Trigonal Ge9C5 from first principles

Ge9C5 was built from Ge9Si5 (R3m; itself made from Ge by substitution) by replacing Si by C.

The DFT code relaxed the cell in r2SCAN, with the DFT code's soft PAW datasets, plane waves to 500 eV, Gaussian smearing of 0.1 eV. A copy was also relaxed with PBEsol and the machine-learned potential PET-OMAD-S.

Computing times, on virtual CPUs of a shared AMD EPYC server
Method | k-points | One run
r2SCAN | 11×11×11 | 4 min on 2 CPUs
PBEsol | 11×11×11 | 2.3 min on 2 CPUs
HSE06 | 6×6×6 | 70 s on 8 CPUs
PET-OMAD-S | n/a | under 1 s on 1 CPU
One run is the wall time to compute the 14-atom cell from scratch, at fixed geometry with those k-points, plus any analysis of its bands, orbitals and charges, which differs between methods.

An atom moved by 1.4 Å as the cell relaxed, so its bonds may not be those that it was built with. The cell's proportions changed by 26% as it relaxed. A machine-learned potential finds that this structure, once disturbed, distorts and gains at least 53 meV per atom. The formation energy's elemental references include diamond-cubic C. The density of states is a broadened average over interpolated bands, and can be 20% or more from the value at the Fermi level itself.

The crystal is trigonal (R3m). Its primitive cell in extended XYZ format, in Å:
14
Lattice="-3.2114 0 0 1.6057 -2.7812 0 1.6057 0.9271 23.0457" pbc="T T T"
C 0 -1.854 14.229
C 0 0 11.551
C 0 0 9.974
C -1.606 -0.927 7.297
C 0 -1.854 4.653
Ge 0 0 1.443
Ge 0 0 22.494
Ge 0 0 19.436
Ge 1.606 -0.927 17.441
Ge 1.606 -0.927 14.908
Ge 0 -1.854 12.26
Ge -1.606 -0.927 9.267
Ge 0 -1.854 6.629
Ge 0 0 3.977

At 0 K, PET-OMAD-S finds a vibration that is very soft or unstable. In r2SCAN it is unstable against its elements.

Property | Method and value
Formation energy (eV/atom) | r2SCAN gives 0.473, PBEsol gives 0.430, PET-OMAD-S gives 0.429
Volume per atom (Å³) | r2SCAN gives 14.70, PBEsol gives 14.53, PET-OMAD-S gives 14.46
Density of states within 0.4 eV of E_F (states/eV per atom) | r2SCAN gives 0.17, PBEsol gives 0.18

It has no band gap in r2SCAN, and the states at the Fermi level are mainly Ge p.